Crystal record: Al5InGa2N6As2 (Imm2)

This crystal was built from In3GaP3As (Amm2; itself made from In4P3As by substitution) by replacing P by N, then replacing 83.3% of the In by Al in an ordered pattern.

Method
The geometry is from PBEsol (VASP, 520 eV cutoff) under symmetry constraints. Values from the machine-learned potential PET-OMat-S follow a separate relaxation.

Computing times, on virtual CPUs of a shared server
Method | k-points | One run
PBEsol (VASP) | 5×5×5 | 3.4 min on 2 CPUs
r2SCAN+rVV10 (VASP) | 5×5×5 | 7.3 min on 4 CPUs
PET-OMat-S | n/a | under 1 s on 1 CPU
One run is the wall time to compute the 16-atom cell from scratch, at fixed geometry with those k-points, plus any analysis of its bands, orbitals and charges, which differs between methods.

The density of states is a broadened average over interpolated bands, and can be 20% or more from the value at the Fermi level itself. A review of the runs doubts the density of states from PBEsol (VASP) and r2SCAN+rVV10 (VASP), as the k-mesh, or the interpolation on it, may be too coarse.

Properties
Property | PBEsol | PET-OMat-S
Formation energy (eV/atom) | −0.643 | −0.599
Volume per atom (Å³) | 13.79 | 14.14
Bulk modulus (GPa) | n/a | 118
Density of states within 0.4 eV of E_F (states/eV per atom) | 0.08 | n/a

It has no band gap in PBEsol.

Stability
At 0 K, PET-OMat-S finds no imaginary vibration at the zone centre. Its PBEsol energy of mixing from In3GaN3As and Al3GaN3As in the Amm2 structure is −26 meV/atom.

Structure
The crystal is orthorhombic (Imm2). Its primitive cell in extended XYZ format, in Å:
16
Lattice="0 0 -6.9536 4.7663 3.3296 -3.4768 4.7663 -3.3296 -3.4768" pbc="T T T"
N 6.081 0 -8.59
N 1.235 0 -5.229
N 6.081 0 -5.317
N 1.235 0 -1.725
N 3.478 -1.773 -3.477
N 3.478 1.773 -3.477
Ga 5.055 0 -6.954
Ga 0.303 0 -3.477
As 3.478 1.67 -6.954
As 3.478 -1.67 -6.954
Al 9.485 0 -6.954
Al 7.014 1.665 -5.458
Al 7.014 -1.665 -5.458
Al 7.014 1.665 -8.449
Al 7.014 -1.665 -8.449
In 4.817 0 -10.43